Relaxed structures: Cs2Pt3Se4

In Cs2Pt3Se4, a fraction x of the Pt atoms was replaced by Pd. Every composition used one cell of 9 atoms with 3 of these sites, and the atoms and the lattice relaxed.

Cs2Pd2PtSe4 (Fmmm), relaxed in PBEsol:
{"group": "Fmmm", "cell": {"a": 6.446, "b": 11.266, "c": 14.078}, "sites": [["Cs", "8i", 0, 0, 0.3497], ["Pd", "8e", 0.25, 0.25, 0], ["Pt", "4a", 0, 0, 0], ["Se", "16m", 0, 0.1657, 0.1132]]}
